Orthorhombic ScIn2AlN4 from first principles

The starting structure is that of InN (F-43m), with 1/4 of the In replaced by Al and 1/4 of the In replaced by Sc in one ordered arrangement.

We optimised the atoms and lattice with plane-wave r2SCAN in VASP, keeping the symmetry. We then ran the hybrid HSE06 (VASP) on the result.

Computing times, on virtual CPUs of a shared Intel Xeon server
Method | k-points | One run
r2SCAN (VASP) | 7×4×4 | 2.7 min on 1 CPU
r2SCAN+rVV10 (VASP) | 7×4×4 | 3.3 min on 1 CPU
MGGAC (VASP) | 7×4×4 | 2.5 min on 1 CPU
r2SCANh (VASP) | 4×3×3 | 82 s on 12 CPUs
HSE06 (VASP) | 4×3×3 | 2.1 min on 12 CPUs
One run is the wall time to compute the 8-atom cell from scratch, at fixed geometry with those k-points, plus any analysis of its bands, orbitals and charges, which differs between methods.

A mobility here is the drift mobility that phonons alone allow, with no impurities, defects or alloy disorder; a Hall mobility can be 0.6 to 2 times that. It is from the Boltzmann equation at the r2SCAN geometry, with bands fitted to a separate HSE06 run and spin–orbit coupling added. The phonons and couplings are PBEsol's, as the program for them takes no meta-GGA. The phonons are adjusted to match the speeds of sound and zone-centre vibrations of r2SCAN (VASP), and PBEsol's permittivity is lowered by a rule tuned to measured ones. In tests with r2SCAN the mobility was 0.7 to 1.2 times the highest measured one for the purest crystals (Si, Ge, GaAs and InP). Across 33 crystals this ratio was typically 1.3, as it was with PBEsol, and between 0.8 and 5 in four cases out of five. A change of under about 10% can be numerical. For holes, two kinds of valley lie so close in energy that HSE06's usual error could change the mobility greatly.

Property | Method and value
Band gap (eV) | r2SCAN gives 1.65, HSE06 gives 2.33
Formation energy (eV/atom) | r2SCAN gives −0.881
Volume per atom (Å³) | r2SCAN gives 13.92
Electron mobility at 300 K (mean over directions), in cm²/(V s) | r2SCAN gives 990

In r2SCAN the gap is nearly direct; the valence edge is mainly N p; the conduction edge is mainly N s and In s.

At 0 K, r2SCAN finds no imaginary vibration at the zone centre.

data_ScIn2AlN4
_symmetry_space_group_name_H-M 'Amm2'
_symmetry_Int_Tables_number 38
_cell_length_a 3.399
_cell_length_b 6.882
_cell_length_c 9.522
_cell_angle_alpha 90
_cell_angle_beta 90
_cell_angle_gamma 90
loop_
_atom_site_label
_atom_site_fract_x
_atom_site_fract_y
_atom_site_fract_z
N1 0 0.233 0.1106
N2 0.5 0 0.3813
N3 0.5 0 0.8941
Al1 0 0 0.0019
Sc1 0 0 0.5018
In1 0.5 0.2496 0.2499